Relaxed structures: Hf2Zr3C5

A uniaxial stress strained Hf2Zr3C5 along [1-100]. Positive strain is tensile. Indices refer to the conventional cell of the ordered crystal (R-3m). On the cubic axes of the simpler crystal in which Zr and Hf aren't told apart, [1-100] is of the type <211>. The atoms and the rest of the lattice relaxed, so that the only stress is the imposed one.

Hf2Zr3C5 (R-3m), -0.5% uniaxial strain along [1-100], relaxed in PBEsol (VASP):
{"group": "C2/m", "cell": {"a": 5.661, "b": 3.288, "c": 13.556, "beta": 98.04}, "sites": [["C", "2d", 0, 0.5, 0.5], ["C", "4i", 0.0993, 0, 0.2978], ["C", "4i", 0.2004, 0.5, 0.1013], ["Hf", "4i", 0.1001, 0.5, 0.8004], ["Zr", "2a", 0, 0, 0], ["Zr", "4i", 0.2003, 0, 0.6009]]}

Hf2Zr3C5 (R-3m), -1% uniaxial strain along [1-100], relaxed in PBEsol (VASP):
{"group": "C2/m", "cell": {"a": 5.633, "b": 3.291, "c": 13.573, "beta": 98.04}, "sites": [["C", "2d", 0, 0.5, 0.5], ["C", "4i", 0.0993, 0, 0.2978], ["C", "4i", 0.2004, 0.5, 0.1013], ["Hf", "4i", 0.1001, 0.5, 0.8004], ["Zr", "2a", 0, 0, 0], ["Zr", "4i", 0.2003, 0, 0.6009]]}

Hf2Zr3C5 (R-3m), -1.5% uniaxial strain along [1-100], relaxed in PBEsol (VASP):
{"group": "C2/m", "cell": {"a": 5.604, "b": 3.294, "c": 13.59, "beta": 98.04}, "sites": [["C", "2d", 0, 0.5, 0.5], ["C", "4i", 0.0993, 0, 0.2978], ["C", "4i", 0.2004, 0.5, 0.1013], ["Hf", "4i", 0.1001, 0.5, 0.8004], ["Zr", "2a", 0, 0, 0], ["Zr", "4i", 0.2002, 0, 0.6009]]}

Hf2Zr3C5 (R-3m), -1.5% uniaxial strain along [1-100], other dimensions held, relaxed in PBEsol (VASP):
{"group": "C2/m", "cell": {"a": 5.604, "b": 3.285, "c": 13.536, "beta": 97.93}, "sites": [["C", "2d", 0, 0.5, 0.5], ["C", "4i", 0.0993, 0, 0.2978], ["C", "4i", 0.2004, 0.5, 0.1013], ["Hf", "4i", 0.1001, 0.5, 0.8004], ["Zr", "2a", 0, 0, 0], ["Zr", "4i", 0.2003, 0, 0.6009]]}
